Relaxed structures: Zr3CN2

One point defect at a time was put into Zr3CN2: N vacancy; Zr vacancy (next to 1 C and 5 N). The perfect cell has 30 atoms. Its lattice was held, and the atoms relaxed.

Zr3CN2 (I4/mmm), relaxed in r2SCAN (VASP):
{"group": "I4/mmm", "cell": {"a": 3.267, "c": 13.954}, "sites": [["C", "2a", 0, 0, 0], ["N", "4e", 0, 0, 0.3311], ["Zr", "2b", 0, 0, 0.5], ["Zr", "4e", 0, 0, 0.1638]]}

A neutral N vacancy in Zr3CN2 (I4/mmm), 30-atom cell, relaxed in r2SCAN (VASP):
{"group": "I4", "cell": {"a": 7.306, "c": 13.954}, "sites": [["C", "2a", 0, 0, 0.6004], ["C", "8c", 0.0998, 0.2997, 0.0997], ["N", "2a", 0, 0, 0.2678], ["N", "8c", 0.1005, 0.3003, 0.7685], ["N", "8c", 0.1006, 0.3013, 0.4315], ["Zr", "2a", 0, 0, 0.105], ["Zr", "2a", 0, 0, 0.4358], ["Zr", "2a", 0, 0, 0.7609], ["Zr", "8c", 0.1012, 0.3009, 0.6007], ["Zr", "8c", 0.1022, 0.3022, 0.2641], ["Zr", "8c", 0.1072, 0.3102, 0.9351]]}

A neutral N vacancy in Zr3CN2 (I4/mmm), 30-atom cell, relaxed in PBEsol (VASP):
{"group": "I4", "cell": {"a": 7.251, "c": 13.842}, "sites": [["C", "2a", 0, 0, 0.6005], ["C", "8c", 0.0996, 0.2995, 0.0994], ["N", "2a", 0, 0, 0.2671], ["N", "8c", 0.1004, 0.2999, 0.7681], ["N", "8c", 0.1007, 0.3017, 0.4321], ["Zr", "2a", 0, 0, 0.1056], ["Zr", "2a", 0, 0, 0.4348], ["Zr", "2a", 0, 0, 0.7611], ["Zr", "8c", 0.1014, 0.301, 0.6007], ["Zr", "8c", 0.1025, 0.3023, 0.2649], ["Zr", "8c", 0.1072, 0.3107, 0.9345]]}

A neutral Zr vacancy (next to 1 C and 5 N) in Zr3CN2 (I4/mmm), 30-atom cell, relaxed in r2SCAN (VASP):
{"group": "I4", "cell": {"a": 7.306, "c": 13.954}, "sites": [["C", "2a", 0, 0, 0.2101], ["C", "8c", 0.1017, 0.3008, 0.699], ["N", "2a", 0, 0, 0.532], ["N", "2a", 0, 0, 0.8604], ["N", "8c", 0.102, 0.3002, 0.3687], ["N", "8c", 0.1043, 0.3195, 0.0311], ["Zr", "2a", 0, 0, 0.3687], ["Zr", "2a", 0, 0, 0.6959], ["Zr", "8c", 0.0963, 0.2946, 0.8673], ["Zr", "8c", 0.0981, 0.2974, 0.1987], ["Zr", "8c", 0.1154, 0.3062, 0.5345]]}

A neutral Zr vacancy (next to 1 C and 5 N) in Zr3CN2 (I4/mmm), 30-atom cell, relaxed in PBEsol (VASP):
{"group": "I4", "cell": {"a": 7.251, "c": 13.842}, "sites": [["C", "2a", 0, 0, 0.2088], ["C", "8c", 0.1015, 0.3007, 0.6992], ["N", "2a", 0, 0, 0.5322], ["N", "2a", 0, 0, 0.861], ["N", "8c", 0.1016, 0.3002, 0.3683], ["N", "8c", 0.1039, 0.3181, 0.0315], ["Zr", "2a", 0, 0, 0.3689], ["Zr", "2a", 0, 0, 0.6963], ["Zr", "8c", 0.0966, 0.2952, 0.8677], ["Zr", "8c", 0.0984, 0.2979, 0.1987], ["Zr", "8c", 0.1149, 0.3054, 0.534]]}
